Relaxed structures: CdHg2SeTe2

In CdHg2SeTe2, every Hg atom was replaced by Mg, Zn or Pb. Each began in the structure of CdHg2SeTe2, and the atoms and the lattice relaxed within its symmetry.

CdHg2SeTe2 (I-4m2), relaxed in r2SCAN (our DFT code):
{"group": "I-4m2", "cell": {"a": 4.579, "c": 19.118}, "sites": [["Cd", "2a", 0, 0, 0], ["Hg", "4e", 0, 0, 0.3262], ["Se", "2c", 0, 0.5, 0.25], ["Te", "4f", 0, 0.5, 0.5868]]}

CdHg2SeTe2 (I-4m2), relaxed in PBEsol (VASP):
{"group": "I-4m2", "cell": {"a": 4.541, "c": 18.962}, "sites": [["Cd", "2a", 0, 0, 0], ["Hg", "4e", 0, 0, 0.3265], ["Se", "2c", 0, 0.5, 0.25], ["Te", "4f", 0, 0.5, 0.5866]]}

CdHg2SeTe2 (I-4m2), relaxed in PBEsol+SOC (our DFT code):
{"group": "I-4m2", "cell": {"a": 4.52, "c": 18.939}, "sites": [["Cd", "2a", 0, 0, 0], ["Hg", "4e", 0, 0, 0.3261], ["Se", "2c", 0, 0.5, 0.25], ["Te", "4f", 0, 0.5, 0.5871]]}

CdHg2SeTe2 (I-4m2), relaxed in LDA (CP2K):
{"group": "I-4m2", "cell": {"a": 4.506, "c": 18.812}, "sites": [["Cd", "2a", 0, 0, 0], ["Hg", "4e", 0, 0, 0.3258], ["Se", "2c", 0, 0.5, 0.25], ["Te", "4f", 0, 0.5, 0.5869]]}

CdMg2SeTe2 (I-4m2), relaxed in PBEsol (VASP):
{"group": "I-4m2", "cell": {"a": 4.485, "c": 18.534}, "sites": [["Cd", "2a", 0, 0, 0], ["Mg", "4e", 0, 0, 0.3223], ["Se", "2c", 0, 0.5, 0.25], ["Te", "4f", 0, 0.5, 0.5903]]}

CdMg2SeTe2 (I-4m2), relaxed in HSE06 (our DFT code):
{"group": "I-4m2", "cell": {"a": 4.496, "c": 18.774}, "sites": [["Cd", "2a", 0, 0, 0], ["Mg", "4e", 0, 0, 0.3223], ["Se", "2c", 0, 0.5, 0.25], ["Te", "4f", 0, 0.5, 0.5908]]}

CdPb2SeTe2 (I-4m2), unstable to distortion according to a learned potential, relaxed in PBEsol (VASP):
{"group": "I-4m2", "cell": {"a": 4.753, "c": 21.105}, "sites": [["Cd", "2a", 0, 0, 0], ["Pb", "4e", 0, 0, 0.3315], ["Se", "2c", 0, 0.5, 0.25], ["Te", "4f", 0, 0.5, 0.5731]]}

CdPb2SeTe2 (I-4m2), unstable to distortion according to a learned potential, relaxed in PBEsol+SOC (our DFT code):
{"group": "I-4m2", "cell": {"a": 4.746, "c": 21.119}, "sites": [["Cd", "2a", 0, 0, 0], ["Pb", "4e", 0, 0, 0.3316], ["Se", "2c", 0, 0.5, 0.25], ["Te", "4f", 0, 0.5, 0.5729]]}

CdPb2SeTe2 (I-4m2), unstable to distortion according to a learned potential, relaxed in HSE06 (our DFT code):
{"group": "I-4m2", "cell": {"a": 4.818, "c": 21.232}, "sites": [["Cd", "2a", 0, 0, 0], ["Pb", "4e", 0, 0, 0.3314], ["Se", "2c", 0, 0.5, 0.25], ["Te", "4f", 0, 0.5, 0.5733]]}

CdPb2SeTe2 (I-4m2), unstable to distortion according to a learned potential, relaxed in LDA (CP2K):
{"group": "I-4m2", "cell": {"a": 4.69, "c": 20.841}, "sites": [["Cd", "2a", 0, 0, 0], ["Pb", "4e", 0, 0, 0.3306], ["Se", "2c", 0, 0.5, 0.25], ["Te", "4f", 0, 0.5, 0.5744]]}

CdPb2SeTe2 (I-4m2), held on the lattice of CdHg2SeTe2, relaxed in r2SCAN (our DFT code):
{"group": "I-4m2", "cell": {"a": 4.579, "c": 19.119}, "sites": [["Cd", "2a", 0, 0, 0], ["Pb", "4e", 0, 0, 0.3302], ["Se", "2c", 0, 0.5, 0.25], ["Te", "4f", 0, 0.5, 0.5729]]}

CdPb2SeTe2 (I-4m2), held on the lattice of CdHg2SeTe2, relaxed in PBEsol (VASP):
{"group": "I-4m2", "cell": {"a": 4.541, "c": 18.962}, "sites": [["Cd", "2a", 0, 0, 0], ["Pb", "4e", 0, 0, 0.3303], ["Se", "2c", 0, 0.5, 0.25], ["Te", "4f", 0, 0.5, 0.5729]]}

CdPb2SeTe2 (I-4m2), held on the lattice of CdHg2SeTe2, relaxed in HSE06 (our DFT code):
{"group": "I-4m2", "cell": {"a": 4.56, "c": 19.214}, "sites": [["Cd", "2a", 0, 0, 0], ["Pb", "4e", 0, 0, 0.3304], ["Se", "2c", 0, 0.5, 0.25], ["Te", "4f", 0, 0.5, 0.573]]}
